Relaxed structures: BeGeAs2

One point defect at a time was put into BeGeAs2: Be vacancy; As-on-Ge antisite; H interstitial. The perfect cell has 36 atoms. Its lattice was held, and the atoms relaxed.

A neutral Be vacancy in BeGeAs2 (P3m1), 36-atom cell, relaxed in PBEsol (VASP):
{"group": "R3m", "cell": {"a": 11.41, "c": 18.843}, "sites": [["As", "3a", 0, 0, 0.0615], ["As", "3a", 0, 0, 0.3793], ["As", "3a", 0, 0, 0.7269], ["As", "9b", 0.1103, 0.2207, 0.5784], ["As", "9b", 0.1104, 0.2209, 0.2474], ["As", "9b", 0.1106, 0.2212, 0.9135], ["As", "18c", 0.0001, 0.334, 0.0601], ["Be", "3a", 0, 0, 0.6042], ["Be", "3a", 0, 0, 0.9384], ["Be", "18c", 0.0001, 0.3349, 0.6041], ["Ge", "9b", 0.107, 0.2139, 0.4505], ["Ge", "9b", 0.1093, 0.5547, 0.7876], ["Ge", "9b", 0.1111, 0.2221, 0.7862]]}

A neutral As-on-Ge antisite in BeGeAs2 (P3m1), 36-atom cell, relaxed in PBEsol (VASP):
{"group": "R3m", "cell": {"a": 11.41, "c": 18.843}, "sites": [["As", "3a", 0, 0, 0.0268], ["As", "3a", 0, 0, 0.3581], ["As", "3a", 0, 0, 0.6908], ["As", "3a", 0, 0, 0.8959], ["As", "9b", 0.2194, 0.4388, 0.5027], ["As", "9b", 0.2218, 0.1109, 0.1709], ["As", "9b", 0.2221, 0.4442, 0.1707], ["As", "18c", 0.0001, 0.3337, 0.6915], ["Be", "9b", 0.2219, 0.4437, 0.7142], ["Be", "9b", 0.222, 0.111, 0.3808], ["Be", "9b", 0.2221, 0.111, 0.7127], ["Ge", "3a", 0, 0, 0.2309], ["Ge", "3a", 0, 0, 0.5635], ["Ge", "18c", 0.0003, 0.334, 0.8976]]}

A neutral H interstitial in BeGeAs2 (P3m1), 36-atom cell, relaxed in PBEsol (VASP):
37
Lattice="5.7048 -3.2937 6.2809 0 -6.5873 -6.2809 5.7048 3.2937 -6.2809" pbc="T T T"
As 7.633 -4.341 -10.023
As 5.752 -1.075 -10.004
As 9.497 -5.444 -7.28
As 1.889 -5.483 -7.242
As 5.711 -5.491 -7.198
As 3.808 -2.182 -7.22
As 7.608 -2.182 -7.246
As 5.699 1.103 -7.244
Ge 3.789 -4.38 -6.122
Ge 7.616 -4.377 -6.125
Ge 5.716 -1.086 -6.126
As 9.24 -7.568 -3.822
H 4.565 1.086 -3.809
As 5.651 -7.674 -3.728
As 3.828 -4.374 -3.723
As 7.638 -4.448 -3.727
As 5.742 -1.161 -3.725
As 1.911 -1.097 -3.724
As 9.512 -1.101 -3.726
Be 1.932 -5.457 -3.278
Be 5.71 -5.491 -3.287
Be 3.806 -2.188 -3.281
Be 7.651 -2.246 -3.298
Be 9.59 -5.429 -3.227
Be 5.974 0.969 -3.154
As 5.706 -5.489 -0.969
As 3.786 -2.198 -0.969
As 7.561 -2.211 -0.998
Ge 9.452 -1.065 0.034
Ge 1.891 -1.094 0.144
Ge 5.701 -7.676 0.159
Ge 3.806 -4.391 0.157
Ge 7.598 -4.387 0.157
Ge 5.685 -1.11 0.156
Be 5.711 -5.475 2.991
Be 3.781 -2.204 2.976
Be 7.484 -2.227 3.017
